Relaxed structures: Cu

In pure Cu, one Cu atom in 27 was replaced by Ga, Ge or Mo. All runs used one cell of 27 atoms, in which the atoms and the lattice relaxed.

Ga substituting for Cu in Cu (Fm-3m), 1 in 27, relaxed in r2SCAN:
{"group": "Fm-3m", "cell": {"a": 10.761}, "sites": [["Cu", "24e", 0, 0, 0.3339], ["Cu", "32f", 0.1667, 0.1667, 0.3333], ["Cu", "48h", 0, 0.1676, 0.1676], ["Ga", "4a", 0, 0, 0]]}

Ga substituting for Cu in Cu (Fm-3m), 1 in 27, relaxed in PBEsol:
{"group": "Fm-3m", "cell": {"a": 10.723}, "sites": [["Cu", "24e", 0, 0, 0.3338], ["Cu", "32f", 0.1667, 0.1667, 0.3333], ["Cu", "48h", 0, 0.1676, 0.1676], ["Ga", "4a", 0, 0, 0]]}

Ge substituting for Cu in Cu (Fm-3m), 1 in 27, relaxed in r2SCAN:
{"group": "Fm-3m", "cell": {"a": 10.771}, "sites": [["Cu", "24e", 0, 0, 0.3345], ["Cu", "32f", 0.1666, 0.1666, 0.3334], ["Cu", "48h", 0, 0.1679, 0.1679], ["Ge", "4a", 0, 0, 0]]}

Ge substituting for Cu in Cu (Fm-3m), 1 in 27, relaxed in PBEsol:
{"group": "Fm-3m", "cell": {"a": 10.732}, "sites": [["Cu", "24e", 0, 0, 0.3343], ["Cu", "32f", 0.1666, 0.1666, 0.3334], ["Cu", "48h", 0, 0.1679, 0.1679], ["Ge", "4a", 0, 0, 0]]}

Mo substituting for Cu in Cu (Fm-3m), 1 in 27, spin-polarized, relaxed in r2SCAN:
{"group": "Fm-3m", "cell": {"a": 10.81}, "sites": [["Cu", "24e", 0, 0, 0.3333], ["Cu", "32f", 0.1666, 0.1666, 0.3334], ["Cu", "48h", 0, 0.1689, 0.1689], ["Mo", "4a", 0, 0, 0]]}

Mo substituting for Cu in Cu (Fm-3m), 1 in 27, spin-polarized, relaxed in PBEsol:
{"group": "Fm-3m", "cell": {"a": 10.759}, "sites": [["Cu", "24e", 0, 0, 0.3335], ["Cu", "32f", 0.1666, 0.1666, 0.3334], ["Cu", "48h", 0, 0.1683, 0.1683], ["Mo", "4a", 0, 0, 0]]}
